Relaxed structures: NbW2CN2

One point defect at a time was put into NbW2CN2: W-on-Nb antisite; W vacancy; N interstitial. The perfect cell has 24 atoms. Its lattice was held, and the atoms relaxed.

A neutral W-on-Nb antisite in NbW2CN2 (C2), 24-atom cell, relaxed in PBEsol:
24
Lattice="5.1483 0 3.8801 1.2061 5.0195 -3.8801 -1.2061 5.0195 3.8801" pbc="T T T"
C 0.603 3.332 -1.94
W 2.517 4.179 -1.297
N 1.262 5.862 -0.661
Nb 0.002 4.185 -0.001
Nb 3.177 6.693 0
N 1.927 3.336 0.657
N 5.092 5.862 0.661
N 1.915 8.37 0.663
W 0.662 1.677 1.295
W 3.838 4.179 1.297
W 0.667 6.699 1.304
C 2.578 0.826 1.917
C -0.603 3.332 1.94
C 2.57 5.846 1.963
W 4.481 1.679 2.576
W 1.309 4.189 2.59
W 4.486 6.696 2.585
N 3.234 3.351 3.217
N 0.069 5.871 3.223
N 3.222 8.356 3.224
W 1.971 6.683 3.88
Nb 5.147 9.205 3.881
N 3.874 5.871 4.537
W 2.633 4.189 5.17

A neutral W vacancy in NbW2CN2 (C2), 24-atom cell, relaxed in PBEsol:
23
Lattice="5.1483 0 3.8801 1.2061 5.0195 -3.8801 -1.2061 5.0195 3.8801" pbc="T T T"
C 0.612 3.362 -1.93
W 2.572 4.18 -1.318
N 1.281 5.837 -0.647
Nb 3.19 6.755 0.022
N 1.897 3.347 0.641
N 1.818 8.37 0.648
N 5.089 5.872 0.65
W 0.669 1.665 1.304
W 3.832 4.169 1.288
W 0.663 6.715 1.28
C 2.581 5.845 1.945
C 2.533 0.88 1.99
C -0.524 3.256 1.978
W 4.484 1.677 2.543
W 1.316 4.165 2.594
W 4.499 6.71 2.6
N 3.274 3.33 3.105
N 0.057 5.849 3.215
N 3.163 8.318 3.316
Nb 5.11 9.192 3.828
Nb 5.069 4.185 3.919
Nb 1.981 6.65 3.909
N 3.982 5.957 4.509

A neutral N interstitial in NbW2CN2 (C2), 24-atom cell, relaxed in PBEsol:
25
Lattice="5.1483 0 3.8801 1.2061 5.0195 -3.8801 -1.2061 5.0195 3.8801" pbc="T T T"
W 2.416 4.095 -1.238
N 1.145 5.88 -0.586
Nb 0 4.199 0.002
Nb 0.005 9.223 0.003
Nb 3.109 6.713 0.052
N 5.065 5.861 0.63
N 1.914 3.314 0.694
N 1.919 8.401 0.682
W 0.515 1.722 1.271
W 3.837 4.181 1.281
W 0.66 6.695 1.289
C 3.146 0.809 1.718
C 5.755 3.353 1.92
C 2.584 5.821 1.931
C -0.592 3.353 1.959
N 1.936 0.798 2.182
W 4.629 1.717 2.611
W 1.316 4.179 2.592
W 4.489 6.697 2.592
N 3.244 3.324 3.175
N 0.099 5.849 3.245
N 3.254 8.407 3.2
Nb 2.048 6.72 3.812
N 3.982 5.876 4.482
W 2.731 4.102 5.122
